Relaxed structures: ZrTiSn2S8

Biaxial strain was applied to ZrTiSn2S8 in the (001) plane. Positive strain is tensile. Indices refer to the conventional cell of the ordered crystal (P2/m). The atoms and the rest of the lattice relaxed, so that the only stress is the imposed one.

ZrTiSn2S8 (P2/m), -0.8% biaxial strain in the (001) plane, relaxed in PBE+D3(BJ) (VASP):
{"group": "P2/m", "cell": {"a": 6.278, "b": 3.556, "c": 11.376, "beta": 91.56}, "sites": [["S", "2m", 0.3152, 0, 0.8742], ["S", "2m", 0.3303, 0, 0.3679], ["S", "2n", 0.1543, 0.5, 0.1234], ["S", "2n", 0.1654, 0.5, 0.6328], ["Sn", "1e", 0.5, 0.5, 0], ["Sn", "1h", 0.5, 0.5, 0.5], ["Ti", "1a", 0, 0, 0], ["Zr", "1c", 0, 0, 0.5]]}

ZrTiSn2S8 (P2/m), +0.8% biaxial strain in the (001) plane, relaxed in PBE+D3(BJ) (VASP):
{"group": "P2/m", "cell": {"a": 6.379, "b": 3.613, "c": 11.225, "beta": 91.64}, "sites": [["S", "2m", 0.3143, 0, 0.8748], ["S", "2m", 0.3296, 0, 0.3682], ["S", "2n", 0.1546, 0.5, 0.1227], ["S", "2n", 0.1659, 0.5, 0.632], ["Sn", "1e", 0.5, 0.5, 0], ["Sn", "1h", 0.5, 0.5, 0.5], ["Ti", "1a", 0, 0, 0], ["Zr", "1c", 0, 0, 0.5]]}

ZrTiSn2S8 (P2/m), +1.6% biaxial strain in the (001) plane, relaxed in PBE+D3(BJ) (VASP):
{"group": "P2/m", "cell": {"a": 6.43, "b": 3.642, "c": 11.151, "beta": 91.7}, "sites": [["S", "2m", 0.314, 0, 0.8751], ["S", "2m", 0.3291, 0, 0.3684], ["S", "2n", 0.1547, 0.5, 0.1223], ["S", "2n", 0.1663, 0.5, 0.6315], ["Sn", "1e", 0.5, 0.5, 0], ["Sn", "1h", 0.5, 0.5, 0.5], ["Ti", "1a", 0, 0, 0], ["Zr", "1c", 0, 0, 0.5]]}

ZrTiSn2S8 (P2/m), +1.6% biaxial strain in the (001) plane, other dimensions held, relaxed in PBE+D3(BJ) (VASP):
{"group": "P2/m", "cell": {"a": 6.43, "b": 3.642, "c": 11.299, "beta": 91.62}, "sites": [["S", "2m", 0.3145, 0, 0.8763], ["S", "2m", 0.3296, 0, 0.3699], ["S", "2n", 0.1544, 0.5, 0.1209], ["S", "2n", 0.1659, 0.5, 0.6301], ["Sn", "1e", 0.5, 0.5, 0], ["Sn", "1h", 0.5, 0.5, 0.5], ["Ti", "1a", 0, 0, 0], ["Zr", "1c", 0, 0, 0.5]]}
